Relaxed structures: Mo5Ge3C

One point defect at a time was put into Mo5Ge3C: C vacancy; Ge vacancy. The perfect cell has 36 atoms. Its lattice was held, and the atoms relaxed.

Mo5Ge3C (P63/mcm), relaxed in r2SCAN:
{"group": "P6_3/mcm", "cell": {"a": 7.416, "c": 5.301}, "sites": [["C", "2b", 0, 0, 0], ["Ge", "6g", 0, 0.4035, 0.75], ["Mo", "4d", "1/3", "2/3", 0], ["Mo", "6g", 0, 0.2264, 0.25]]}

Mo5Ge3C (P63/mcm), relaxed in PBEsol:
{"group": "P6_3/mcm", "cell": {"a": 7.382, "c": 5.266}, "sites": [["C", "2b", 0, 0, 0], ["Ge", "6g", 0, 0.4033, 0.75], ["Mo", "4d", "1/3", "2/3", 0], ["Mo", "6g", 0, 0.2267, 0.25]]}

A neutral C vacancy in Mo5Ge3C (P63/mcm), 36-atom cell, relaxed in r2SCAN:
{"group": "P-31m", "cell": {"a": 7.416, "c": 10.602}, "sites": [["C", "1b", 0, 0, 0.5], ["C", "2e", 0, 0, 0.2407], ["Ge", "6k", 0, 0.3985, 0.8787], ["Ge", "6k", 0, 0.4035, 0.3732], ["Mo", "2c", "1/3", "2/3", 0], ["Mo", "2d", "1/3", "2/3", 0.5], ["Mo", "4h", "1/3", "2/3", 0.2496], ["Mo", "6k", 0, 0.2243, 0.6275], ["Mo", "6k", 0, 0.2325, 0.1217]]}

A neutral C vacancy in Mo5Ge3C (P63/mcm), 36-atom cell, relaxed in PBEsol:
{"group": "P-31m", "cell": {"a": 7.382, "c": 10.532}, "sites": [["C", "1b", 0, 0, 0.5], ["C", "2e", 0, 0, 0.2411], ["Ge", "6k", 0, 0.3989, 0.8782], ["Ge", "6k", 0, 0.4035, 0.3734], ["Mo", "2c", "1/3", "2/3", 0], ["Mo", "2d", "1/3", "2/3", 0.5], ["Mo", "4h", "1/3", "2/3", 0.2497], ["Mo", "6k", 0, 0.2245, 0.6277], ["Mo", "6k", 0, 0.2324, 0.1217]]}

A neutral Ge vacancy in Mo5Ge3C (P63/mcm), 36-atom cell, relaxed in r2SCAN:
{"group": "Amm2", "cell": {"a": 10.602, "b": 12.845, "c": 7.416}, "sites": [["C", "4c", 0.1247, 0, 0.9926], ["C", "4c", 0.3751, 0, 0.0012], ["Ge", "2b", 0.5, 0, 0.5953], ["Ge", "4c", 0.2386, 0, 0.407], ["Ge", "4d", 0, 0.1996, 0.2013], ["Ge", "4e", 0.5, 0.2023, 0.2016], ["Ge", "8f", 0.2469, 0.2029, 0.7996], ["Mo", "2a", 0, 0, 0.2232], ["Mo", "2b", 0.5, 0, 0.2263], ["Mo", "4c", 0.2512, 0, 0.7723], ["Mo", "4d", 0, 0.1151, 0.8814], ["Mo", "4e", 0.5, 0.1133, 0.8869], ["Mo", "8f", 0.1196, 0.1627, 0.5049], ["Mo", "8f", 0.2493, 0.1132, 0.1135], ["Mo", "8f", 0.3742, 0.1658, 0.4995]]}

A neutral Ge vacancy in Mo5Ge3C (P63/mcm), 36-atom cell, relaxed in PBEsol:
{"group": "Amm2", "cell": {"a": 10.532, "b": 12.785, "c": 7.382}, "sites": [["C", "4c", 0.125, 0, 0.9992], ["C", "4c", 0.3754, 0, 0.006], ["Ge", "2a", 0, 0, 0.4045], ["Ge", "4c", 0.2596, 0, 0.5933], ["Ge", "4d", 0, 0.2023, 0.798], ["Ge", "4e", 0.5, 0.1998, 0.7995], ["Ge", "8f", 0.2535, 0.2029, 0.2004], ["Mo", "2a", 0, 0, 0.7731], ["Mo", "2b", 0.5, 0, 0.7759], ["Mo", "4c", 0.2495, 0, 0.228], ["Mo", "4d", 0, 0.1133, 0.113], ["Mo", "4e", 0.5, 0.1145, 0.1202], ["Mo", "8f", 0.126, 0.166, 0.5001], ["Mo", "8f", 0.2507, 0.1133, 0.8863], ["Mo", "8f", 0.3806, 0.162, 0.4954]]}
